Relaxed structures: Cr5Mn

The outermost plane of Cr on both faces of a (100) film of Cr5Mn was replaced by Ti, Fe or Mo. The film has 18 atoms in its cell. They relaxed, at the in-plane lattice that an earlier step gave it.

A (100) film of Cr5Mn, about 13 Å thick ({100} on the underlying cubic axes), spin-polarized, relaxed in PBEsol (doubtful):
18
Lattice="2.8044 0 0 0 5.6085 0 0 0 24.2413" pbc="T T F"
Cr 0 2.815 6.541
Cr 0 5.603 6.55
Mn 1.402 1.403 7.867
Cr 1.402 4.208 7.864
Cr 0 2.807 9.313
Cr 0 5.607 9.331
Cr 1.402 1.408 10.697
Cr 1.402 4.201 10.709
Cr 0 2.803 12.121
Mn 0 5.607 12.121
Cr 1.402 1.405 13.532
Cr 1.402 4.198 13.544
Cr 0 2.8 14.929
Cr 0 5.608 14.911
Cr 1.402 1.398 16.377
Mn 1.402 4.204 16.375
Cr 0 0.003 17.692
Cr 0 2.791 17.701

A (100) film of Cr5Mn, about 13 Å thick ({100} on the underlying cubic axes), spin-polarized, relaxed in r2SCAN (doubtful):
18
Lattice="2.8044 0 0 0 5.6085 0 0 0 24.2413" pbc="T T F"
Cr 0 2.82 5.854
Cr 0 5.592 5.876
Mn 1.402 1.409 7.459
Cr 1.402 4.201 7.474
Cr 0 5.606 9.045
Cr 0 2.804 9.064
Cr 1.402 1.403 10.579
Cr 1.402 4.202 10.578
Cr 0 2.803 12.121
Mn 0 5.607 12.121
Cr 1.402 1.404 13.663
Cr 1.402 4.203 13.662
Cr 0 0 15.196
Cr 0 2.802 15.178
Cr 1.402 1.405 16.767
Mn 1.402 4.197 16.782
Cr 0 0.014 18.365
Cr 0 2.786 18.387

A (100) film of Cr5Mn, about 13 Å thick ({100} on the underlying cubic axes), with Ti for the outermost Cr, spin-polarized, relaxed in PBEsol:
18
Lattice="2.8044 0 0 0 5.6085 0 0 0 24.1625" pbc="T T F"
Ti 0 0.018 6.344
Ti 0 2.78 6.341
Mn 1.402 1.398 7.886
Cr 1.402 4.203 7.889
Cr 0 2.803 9.249
Cr 0 5.603 9.264
Cr 1.402 1.403 10.694
Cr 1.402 4.204 10.705
Cr 0 2.803 12.081
Mn 0 5.607 12.081
Cr 1.402 1.402 13.458
Cr 1.402 4.204 13.469
Cr 0 0.003 14.899
Cr 0 2.803 14.913
Cr 1.402 1.403 16.274
Mn 1.402 4.208 16.277
Ti 0 2.827 17.822
Ti 0 5.588 17.819

A (100) film of Cr5Mn, about 13 Å thick ({100} on the underlying cubic axes), with Ti for the outermost Cr, spin-polarized, relaxed in r2SCAN (doubtful):
18
Lattice="2.8044 0 0 0 5.6085 0 0 0 24.1625" pbc="T T F"
Ti 0 0.032 5.79
Ti 0 2.77 5.796
Cr 1.402 4.202 7.518
Mn 1.402 1.399 7.584
Cr 0 5.596 9.049
Cr 0 2.811 9.059
Cr 1.402 1.405 10.567
Cr 1.402 4.201 10.556
Cr 0 2.803 12.081
Mn 0 5.607 12.081
Cr 1.402 1.405 13.607
Cr 1.402 4.201 13.595
Cr 0 0.01 15.113
Cr 0 2.795 15.103
Cr 1.402 1.404 16.645
Mn 1.402 4.207 16.579
Ti 0 2.836 18.367
Ti 0 5.574 18.373

A (100) film of Cr5Mn, about 13 Å thick ({100} on the underlying cubic axes), with Fe for the outermost Cr, spin-polarized, relaxed in PBEsol (doubtful):
18
Lattice="2.8044 0 0 0 5.6085 0 0 0 24.1625" pbc="T T F"
Fe 0 0.034 6.555
Fe 0 2.767 6.559
Cr 1.402 4.21 7.849
Mn 1.402 1.395 7.901
Cr 0 2.804 9.271
Cr 0 5.603 9.293
Cr 1.402 1.407 10.66
Cr 1.402 4.202 10.67
Cr 0 2.803 12.081
Mn 0 5.607 12.081
Cr 1.402 1.404 13.493
Cr 1.402 4.199 13.503
Cr 0 0.003 14.87
Cr 0 2.802 14.892
Cr 1.402 1.397 16.314
Mn 1.402 4.211 16.261
Fe 0 2.839 17.603
Fe 0 5.573 17.608

A (100) film of Cr5Mn, about 13 Å thick ({100} on the underlying cubic axes), with Fe for the outermost Cr, spin-polarized, relaxed in r2SCAN (doubtful):
18
Lattice="2.8044 0 0 0 5.6085 0 0 0 24.1625" pbc="T T F"
Fe 0 2.843 5.878
Fe 0 5.567 5.872
Mn 1.402 1.399 7.481
Cr 1.402 4.203 7.616
Cr 0 2.802 9.056
Cr 0 5.606 9.055
Cr 1.402 1.407 10.569
Cr 1.402 4.2 10.558
Cr 0 2.803 12.081
Mn 0 5.607 12.081
Cr 1.402 1.406 13.605
Cr 1.402 4.199 13.593
Cr 0 0 15.108
Cr 0 2.804 15.106
Cr 1.402 1.403 16.546
Mn 1.402 4.207 16.682
Fe 0 0.039 18.291
Fe 0 2.763 18.285

A (100) film of Cr5Mn, about 13 Å thick ({100} on the underlying cubic axes), with Mo for the outermost Cr, relaxed in PBEsol:
18
Lattice="2.8044 0 0 0 5.6085 0 0 0 24.1625" pbc="T T F"
Mo 0 2.863 6.319
Mo 0 5.556 6.324
Mn 1.402 1.402 7.937
Cr 1.402 4.209 7.923
Cr 0 2.806 9.259
Cr 0 5.606 9.276
Cr 1.402 1.406 10.676
Cr 1.402 4.204 10.69
Cr 0 2.803 12.081
Mn 0 5.607 12.081
Cr 1.402 1.402 13.473
Cr 1.402 4.201 13.487
Cr 0 0.001 14.886
Cr 0 2.8 14.904
Cr 1.402 1.397 16.239
Mn 1.402 4.204 16.225
Mo 0 0.05 17.839
Mo 0 2.744 17.843

A (100) film of Cr5Mn, about 13 Å thick ({100} on the underlying cubic axes), with Mo for the outermost Cr, relaxed in r2SCAN:
18
Lattice="2.8044 0 0 0 5.6085 0 0 0 24.1625" pbc="T T F"
Mo 0 2.884 6.257
Mo 0 5.534 6.261
Mn 1.402 1.401 7.905
Cr 1.402 4.209 7.896
Cr 0 0.002 9.243
Cr 0 2.8 9.231
Cr 1.402 1.403 10.675
Cr 1.402 4.207 10.679
Cr 0 2.803 12.081
Mn 0 5.607 12.081
Cr 1.402 1.4 13.483
Cr 1.402 4.203 13.488
Cr 0 2.806 14.932
Cr 0 5.604 14.92
Cr 1.402 1.398 16.267
Mn 1.402 4.205 16.258
Mo 0 0.073 17.902
Mo 0 2.723 17.906
